Relaxed structures: CaF2

One point defect at a time was put into strained CaF2: F vacancy; F interstitial; H interstitial. The perfect cell has 24 atoms. Its lattice was held, and the atoms relaxed.

CaF2 (I4/mmm), under +1.5% of biaxial strain in the (001) plane, relaxed in PBEsol (VASP):
{"group": "I4/mmm", "cell": {"a": 3.895, "c": 5.381}, "sites": [["Ca", "2a", 0, 0, 0], ["F", "4d", 0, 0.5, 0.25]]}

A neutral F vacancy in CaF2 (I4/mmm), under +1.5% of biaxial strain in the (001) plane, 24-atom cell, spin-polarized, relaxed in PBEsol (VASP):
{"group": "I-4m2", "cell": {"a": 7.789, "c": 10.763}, "sites": [["Ca", "8i", 0, 0.2505, 0.6256], ["Ca", "8i", 0, 0.2525, 0.1258], ["F", "2b", 0, 0, 0.5], ["F", "2c", 0, 0.5, 0.25], ["F", "2d", 0, 0.5, 0.75], ["F", "4e", 0, 0, 0.2471], ["F", "4f", 0, 0.5, 0], ["F", "8g", 0.2489, 0.2489, 0], ["F", "8h", 0.2496, 0.2504, 0.25]]}

A neutral F interstitial in CaF2 (I4/mmm), under +1.5% of biaxial strain in the (001) plane, 24-atom cell, spin-polarized, relaxed in PBEsol (VASP):
{"group": "I4/mmm", "cell": {"a": 7.789, "c": 10.763}, "sites": [["Ca", "4d", 0, 0.5, 0.25], ["Ca", "4e", 0, 0, 0.2441], ["Ca", "8h", 0.2498, 0.2498, 0], ["F", "2a", 0, 0, 0], ["F", "16n", 0, 0.2473, 0.375], ["F", "16n", 0, 0.2601, 0.1281]]}

A neutral H interstitial in CaF2 (I4/mmm), under +1.5% of biaxial strain in the (001) plane, 24-atom cell, spin-polarized, relaxed in PBEsol (VASP):
{"group": "I4/mmm", "cell": {"a": 7.789, "c": 10.763}, "sites": [["Ca", "4d", 0, 0.5, 0.25], ["Ca", "4e", 0, 0, 0.2503], ["Ca", "8h", 0.2495, 0.2495, 0.5], ["F", "16n", 0, 0.2492, 0.3753], ["F", "16n", 0, 0.2527, 0.1261], ["H", "2a", 0, 0, 0]]}
